Relaxed structures: NaCuClI

In NaCuClI, one I atom in 9 was replaced by S or Se. All runs used one cell of 36 atoms, in which the atoms and the lattice relaxed.

NaCuClI (P3m1), relaxed in r2SCAN:
{"group": "P3m1", "cell": {"a": 4.367, "c": 6.958}, "sites": [["Cl", "1c", "2/3", "1/3", 0.9845], ["Cu", "1c", "2/3", "1/3", 0.6453], ["I", "1a", 0, 0, 0.5356], ["Na", "1a", 0, 0, 0.0847]]}

S substituting for I in NaCuClI (P3m1), 1 in 9, relaxed in r2SCAN:
{"group": "R3m", "cell": {"a": 12.915, "c": 20.931}, "sites": [["Cl", "9b", 0.1024, 0.5512, 0.3389], ["Cl", "9b", 0.1061, 0.2121, 0.0037], ["Cl", "9b", 0.1103, 0.2206, 0.3417], ["Cu", "9b", 0.0958, 0.1917, 0.7873], ["Cu", "9b", 0.1093, 0.2187, 0.4553], ["Cu", "9b", 0.111, 0.2219, 0.1157], ["I", "3a", 0, 0, 0.1562], ["I", "3a", 0, 0, 0.4974], ["I", "18c", 0.002, 0.3376, 0.4868], ["Na", "3a", 0, 0, 0.3038], ["Na", "3a", 0, 0, 0.6696], ["Na", "3a", 0, 0, 0.9435], ["Na", "18c", 0.0032, 0.3339, 0.9696], ["S", "3a", 0, 0, 0.8131]]}

S substituting for I in NaCuClI (P3m1), 1 in 9, relaxed in PBEsol:
{"group": "R3m", "cell": {"a": 12.739, "c": 21.029}, "sites": [["Cl", "9b", 0.1004, 0.5502, 0.3418], ["Cl", "9b", 0.1062, 0.2123, 0.0055], ["Cl", "9b", 0.1103, 0.2206, 0.3435], ["Cu", "9b", 0.0966, 0.1932, 0.7877], ["Cu", "9b", 0.1092, 0.2185, 0.4548], ["Cu", "9b", 0.1111, 0.2222, 0.1153], ["I", "3a", 0, 0, 0.1551], ["I", "3a", 0, 0, 0.4968], ["I", "18c", 0.002, 0.3376, 0.4862], ["Na", "3a", 0, 0, 0.3018], ["Na", "3a", 0, 0, 0.6727], ["Na", "3a", 0, 0, 0.9433], ["Na", "18c", 0.0033, 0.3342, 0.9673], ["S", "3a", 0, 0, 0.8141]]}

Se substituting for I in NaCuClI (P3m1), 1 in 9, relaxed in r2SCAN:
{"group": "R3m", "cell": {"a": 12.957, "c": 21.007}, "sites": [["Cl", "9b", 0.102, 0.551, 0.3382], ["Cl", "9b", 0.1081, 0.2161, 0.0046], ["Cl", "9b", 0.1104, 0.2207, 0.3412], ["Cu", "9b", 0.1001, 0.2003, 0.7859], ["Cu", "9b", 0.1092, 0.2184, 0.4544], ["Cu", "9b", 0.1108, 0.5554, 0.783], ["I", "3a", 0, 0, 0.1556], ["I", "3a", 0, 0, 0.4961], ["I", "18c", 0.0013, 0.3361, 0.4866], ["Na", "3a", 0, 0, 0.3037], ["Na", "3a", 0, 0, 0.6706], ["Na", "3a", 0, 0, 0.9522], ["Na", "18c", 0.0031, 0.3344, 0.9688], ["Se", "3a", 0, 0, 0.8173]]}

Se substituting for I in NaCuClI (P3m1), 1 in 9, relaxed in PBEsol:
{"group": "R3m", "cell": {"a": 12.784, "c": 21.103}, "sites": [["Cl", "9b", 0.1001, 0.55, 0.3407], ["Cl", "9b", 0.1081, 0.2163, 0.0065], ["Cl", "9b", 0.1105, 0.221, 0.343], ["Cu", "9b", 0.1009, 0.2019, 0.7859], ["Cu", "9b", 0.1092, 0.2183, 0.4539], ["Cu", "9b", 0.1108, 0.5554, 0.7828], ["I", "3a", 0, 0, 0.1549], ["I", "3a", 0, 0, 0.4952], ["I", "18c", 0.0013, 0.3361, 0.486], ["Na", "3a", 0, 0, 0.3023], ["Na", "3a", 0, 0, 0.6737], ["Na", "3a", 0, 0, 0.9518], ["Na", "18c", 0.0033, 0.3345, 0.9667], ["Se", "3a", 0, 0, 0.818]]}
